Relaxed structures: SrS2

One point defect at a time was put into SrS2: S vacancy; Sr vacancy; S interstitial. The perfect cell has 24 atoms. Its lattice was held, and the atoms relaxed.

SrS2 (C2/c), relaxed in r2SCAN+D3(BJ)-ATM:
{"group": "C2/c", "cell": {"a": 9.044, "b": 4.532, "c": 8.417, "beta": 118.48}, "sites": [["S", "8f", 0.1606, 0.3638, 0.0244], ["Sr", "4e", 0, 0.1361, 0.25]]}

A neutral S vacancy in SrS2 (C2/c), 24-atom cell, relaxed in r2SCAN:
23
Lattice="-5.0276 0 -7.4462 0 -9.1217 0 -4.055 4.5608 7.4426" pbc="T T T"
Sr -6.005 -0.655 -5.605
S -3.87 -3.921 -3.902
S -3.67 -8.577 -3.849
S -5.688 -2.893 -3.55
S -5.549 1.542 -3.634
Sr -3.51 -6.222 -1.873
Sr -8.014 -3.952 -1.852
Sr -3.605 -1.676 -1.808
S -1.365 -7.514 -0.224
S -5.878 -5.194 -0.153
S -1.364 -2.891 -0.203
S -5.944 -0.62 -0.183
S -3.171 -3.938 0.146
S -7.764 -1.639 0.193
S -3.183 0.593 0.182
S -7.688 2.884 0.201
Sr -5.517 -2.877 1.819
Sr -1.164 -5.253 1.943
Sr -5.495 1.649 1.878
S -3.394 -1.683 3.549
S -3.663 -5.974 3.616
S -5.206 -0.638 3.89
Sr -3.059 0.762 5.473

A neutral S vacancy in SrS2 (C2/c), 24-atom cell, relaxed in PBEsol:
23
Lattice="-4.922 0 -7.4013 0 -8.9876 0 -3.9446 4.4938 7.3807" pbc="T T T"
Sr -5.877 -0.619 -5.567
S -3.769 -3.883 -3.891
S -3.589 -8.448 -3.828
S -5.476 1.553 -3.628
S -5.578 -2.821 -3.522
Sr -3.449 -6.146 -1.866
Sr -7.827 -3.924 -1.852
Sr -3.502 -1.659 -1.815
S -1.313 -7.378 -0.237
S -5.725 -5.099 -0.158
S -1.31 -2.825 -0.205
S -5.782 -0.588 -0.204
S -3.119 -3.892 0.145
S -7.604 -1.627 0.174
S -3.125 0.565 0.173
S -7.527 2.812 0.204
Sr -5.399 -2.804 1.787
Sr -1.117 -5.147 1.915
Sr -5.352 1.638 1.859
S -3.293 -1.693 3.51
S -3.503 -5.941 3.593
S -5.098 -0.614 3.862
Sr -2.97 0.716 5.438

A neutral S vacancy in SrS2 (C2/c), 24-atom cell, relaxed in r2SCAN+D3(BJ)-ATM:
23
Lattice="-5.0172 0 -7.4079 0 -9.0637 0 -4.0273 4.5318 7.3913" pbc="T T T"
Sr -5.987 -0.649 -5.578
S -3.858 -3.904 -3.892
S -3.666 -8.522 -3.84
S -5.54 1.538 -3.614
S -5.668 -2.872 -3.529
Sr -3.499 -6.187 -1.867
Sr -7.985 -3.923 -1.847
Sr -3.568 -1.667 -1.812
S -1.355 -7.461 -0.225
S -5.852 -5.161 -0.169
S -1.35 -2.877 -0.201
S -5.909 -0.617 -0.197
S -3.16 -3.917 0.139
S -7.731 -1.626 0.188
S -3.17 0.587 0.181
S -7.659 2.862 0.191
Sr -5.483 -2.867 1.804
Sr -1.161 -5.215 1.932
Sr -5.475 1.638 1.856
S -3.366 -1.672 3.521
S -3.675 -5.92 3.59
S -5.18 -0.634 3.862
Sr -3.037 0.752 5.436

A neutral Sr vacancy in SrS2 (C2/c), 24-atom cell, spin-polarized, relaxed in r2SCAN:
23
Lattice="-5.0276 0 -7.4462 0 -9.1217 0 -4.055 4.5608 7.4426" pbc="T T T"
S -3.88 -8.49 -3.96
S -3.92 -4.002 -3.857
S -5.672 -7.475 -3.612
S -5.646 -2.927 -3.549
Sr -3.528 -6.311 -1.862
Sr -8.05 -3.906 -1.854
S -5.906 -5.222 -0.166
S -1.409 -2.927 -0.175
S -5.928 -0.561 -0.185
S -1.383 -7.475 -0.113
S -3.135 -4.002 0.132
S -7.742 2.903 0.146
S -7.725 -1.586 0.178
S -3.175 0.632 0.236
Sr -5.48 -2.869 1.756
Sr -1.014 -5.176 1.861
Sr -1.014 -0.665 1.861
Sr -5.63 1.692 1.961
S -3.385 -6.147 3.54
S -3.368 -1.658 3.572
S -5.182 -5.122 3.903
S -5.204 -0.661 3.884
Sr -3.061 0.655 5.572

A neutral Sr vacancy in SrS2 (C2/c), 24-atom cell, spin-polarized, relaxed in PBEsol (doubtful):
23
Lattice="-4.922 0 -7.4013 0 -8.9876 0 -3.9446 4.4938 7.3807" pbc="T T T"
S -3.769 -8.393 -3.957
S -3.812 -3.977 -3.828
S -5.56 -7.346 -3.614
S -5.515 -2.846 -3.488
Sr -3.447 -6.256 -1.855
Sr -7.863 -3.866 -1.845
S -5.743 -5.139 -0.18
S -1.379 -2.846 -0.223
S -5.734 -0.52 -0.22
S -1.334 -7.346 -0.097
S -3.083 -3.977 0.117
S -7.574 2.817 0.137
S -7.534 -1.558 0.157
S -3.125 0.595 0.246
Sr -5.346 -2.815 1.726
Sr -0.986 -5.039 1.845
Sr -0.986 -0.656 1.845
Sr -5.493 1.679 1.944
S -3.305 -6.051 3.512
S -3.265 -1.677 3.533
S -5.095 -0.645 3.85
S -5.105 -5.014 3.89
Sr -2.976 0.628 5.515

A neutral Sr vacancy in SrS2 (C2/c), 24-atom cell, spin-polarized, relaxed in r2SCAN+D3(BJ)-ATM:
23
Lattice="-5.0172 0 -7.4079 0 -9.0637 0 -4.0273 4.5318 7.3913" pbc="T T T"
S -3.867 -8.452 -3.935
S -3.903 -3.965 -3.827
S -5.653 -7.423 -3.601
S -5.622 -2.887 -3.507
Sr -3.515 -6.276 -1.856
Sr -8.024 -3.884 -1.845
S -5.878 -5.191 -0.178
S -1.409 -2.887 -0.205
S -5.888 -0.568 -0.212
S -1.378 -7.423 -0.111
S -3.128 -3.965 0.115
S -7.71 2.873 0.139
S -7.691 -1.573 0.172
S -3.164 0.612 0.223
Sr -5.459 -2.858 1.743
Sr -1.007 -5.117 1.848
Sr -1.007 -0.659 1.848
Sr -5.599 1.674 1.936
S -3.367 -6.105 3.507
S -3.348 -1.659 3.541
S -5.17 -5.1 3.891
S -5.18 -0.659 3.857
Sr -3.034 0.648 5.524

A neutral S interstitial in SrS2 (C2/c), 24-atom cell, relaxed in r2SCAN:
25
Lattice="-5.0276 0 -7.4462 0 -9.1217 0 -4.055 4.5608 7.4426" pbc="T T T"
Sr -5.993 -5.33 -5.587
Sr -5.962 -0.533 -5.613
S -3.851 -3.984 -3.973
S -5.695 -3.013 -3.618
S -4.139 0.509 -3.532
S -5.869 1.672 -3.319
Sr -3.546 -6.227 -1.93
Sr -3.526 -1.815 -1.864
S -1.52 -7.607 -0.331
S -5.932 -0.734 -0.272
S -5.833 -5.176 -0.189
S -7.799 -1.667 -0.188
S -1.286 -2.869 -0.141
S -3.027 -4.028 0.11
S -3.279 0.472 0.173
S -7.637 2.896 0.163
S -7.914 -2.776 1.632
Sr -5.57 1.585 1.797
Sr -5.123 -2.972 1.861
S -3.464 2.883 3.461
S -3.259 -1.604 3.631
S -5.279 3.917 3.843
S -5.16 -0.685 3.858
Sr -3.03 -4.074 5.524
Sr -3.158 0.712 5.553

A neutral S interstitial in SrS2 (C2/c), 24-atom cell, relaxed in PBEsol:
25
Lattice="-4.922 0 -7.4013 0 -8.9876 0 -3.9446 4.4938 7.3807" pbc="T T T"
S -3.789 -7.324 -5.646
Sr -5.848 -5.261 -5.563
Sr -5.854 -0.514 -5.591
S -3.735 -3.946 -3.984
S -5.581 -2.966 -3.615
S -4.094 0.513 -3.505
S -5.792 1.724 -3.256
Sr -3.454 -6.13 -1.929
Sr -3.433 -1.816 -1.886
S -1.447 -7.494 -0.351
S -5.77 -0.719 -0.294
S -5.675 -5.051 -0.203
S -7.636 -1.695 -0.164
S -1.235 -2.783 -0.146
S -2.952 -3.998 0.094
S -3.219 0.444 0.13
S -7.469 2.851 0.154
Sr -4.965 -2.865 1.802
Sr -5.422 1.585 1.753
S -3.364 2.806 3.435
S -3.14 -1.575 3.604
S -5.049 -0.647 3.822
S -5.173 3.897 3.772
Sr -2.948 -4.033 5.457
Sr -3.079 0.654 5.55

A neutral S interstitial in SrS2 (C2/c), 24-atom cell, relaxed in r2SCAN+D3(BJ)-ATM:
25
Lattice="-5.0172 0 -7.4079 0 -9.0637 0 -4.0273 4.5318 7.3913" pbc="T T T"
Sr -5.976 -5.295 -5.565
Sr -5.949 -0.527 -5.582
S -3.84 -3.962 -3.962
S -5.68 -2.991 -3.6
S -4.119 0.498 -3.517
S -5.847 1.661 -3.305
Sr -3.533 -6.191 -1.923
Sr -3.512 -1.813 -1.857
S -1.506 -7.558 -0.339
S -5.902 -0.723 -0.285
S -5.808 -5.138 -0.197
S -7.77 -1.651 -0.202
S -1.28 -2.848 -0.137
S -3.016 -4.011 0.109
S -3.265 0.469 0.167
S -7.609 2.876 0.159
S -7.878 -2.765 1.61
Sr -5.099 -2.947 1.843
Sr -5.544 1.578 1.777
S -3.44 2.864 3.427
S -3.238 -1.593 3.603
S -5.138 -0.676 3.833
S -5.254 3.893 3.817
Sr -3.011 -4.05 5.486
Sr -3.139 0.71 5.517
